Computed properties of Hf2ZrVN2 (Pm)

Hf2ZrVN2 was derived from Hf2TiVN2 (Pm; itself made from Ti2N by substitution) by replacing Ti by Zr.

The geometry is from r2SCAN (our DFT code, 500 eV cutoff) under symmetry constraints. Values from PBEsol (our DFT code) follow a separate relaxation.

Computing times, on virtual CPUs of a shared AMD EPYC server
Method | k-points | One run
r2SCAN (our DFT code) | 8×13×8 | 2.8 min on 1 CPU
PBEsol (our DFT code) | 8×13×8 | 1.9 min on 1 CPU
rMS-RPBEl (VASP) | 8×13×8 | not given
revTPSS (VASP) | 8×13×8 | not given
HSE06 (our DFT code) | 7×11×7 | 93 s on 6 CPUs
PBEsol+DMFT (w2dynamics) | 12×8×6 | not given
One run is the wall time to compute the 6-atom cell from scratch, at fixed geometry with those k-points, plus any analysis of its bands, orbitals and charges, which differs between methods. DMFT's k-points and times are for primitive cells, which can have fewer atoms, and one run covers its bands and all the iterations of its loop.

The plasma energy is the unscreened one, from the bands' slopes on the Fermi surface, which was sampled on a fine grid of its own, and not on the k-mesh. It is not the plasmon's energy, which is shifted by transitions between bands. Among metals that have been measured, Drude fits to optical data mostly come within 10% of such values for simple and noble metals. They are up to about 40% lower for transition metals and their compounds, and lower still for strongly correlated ones. The mean over directions is a root mean square. Spin-orbit coupling can matter with Hf: in tests on metals with 5d elements, it lowered the plasma energy by 5% typically and 17% at most. The resistivity is only the part that phonons cause in a perfect, ordered crystal, by the Boltzmann equation with harmonic phonons and no thermal expansion. In tests, half of 74 compounds measured 1.1 to 2 times r2SCAN's value, or 1.2 to 2.1 times PBEsol's, in part from their defects. A quarter measured more, carbides often several times as much, and a few about a third less than was computed. Spin-orbit coupling is left out, and can matter with Hf: in tests with Ta, W, Re, Ir and Pt, leaving it out put the resistivity 4 to 36% low. The mean over directions is the inverse of the mean conductivity, and is near a polycrystal's value.

Method | Formation energy (eV/atom) | Volume per atom (Å³) | Resistivity from phonons at 300 K (mean over directions), in μΩ cm | Drude plasma energy (mean over directions), in eV
r2SCAN | −1.216 | 14.26 | 45.3 | 3.05
PBEsol | −1.225 | 13.97 | 37.9 | 3.05

It has no band gap in r2SCAN, and the states at the Fermi level are mainly V d and Hf d. It has none in HSE06 either. Dynamical mean-field theory (PBEsol+DMFT in w2dynamics; U = 5.8 eV and J = 0.64 eV on V d; a static U of 6 eV on N p) describes the paramagnet at 600 K. Such results depend on U and J, and some true Mott insulators stay metals. The paramagnet is a Fermi liquid. It has a mass enhancement of 1.2 and no large unscreened d moment.

At 0 K, r2SCAN finds no imaginary vibration in a supercell of 96 atoms.

The crystal is monoclinic (Pm). Its primitive cell in POSCAR format:
Hf2ZrVN2
1.0
5.3187 0 0.1938
0 3.1507 0
0.1934 0 5.1133
N Zr V Hf
2 1 1 2
Direct
0.4888 0.5 0.5179
0.0156 0 0.9773
0.3138 0 0.2723
0.175 0.5 0.7772
0.8233 0.5 0.2231
0.6835 0 0.7322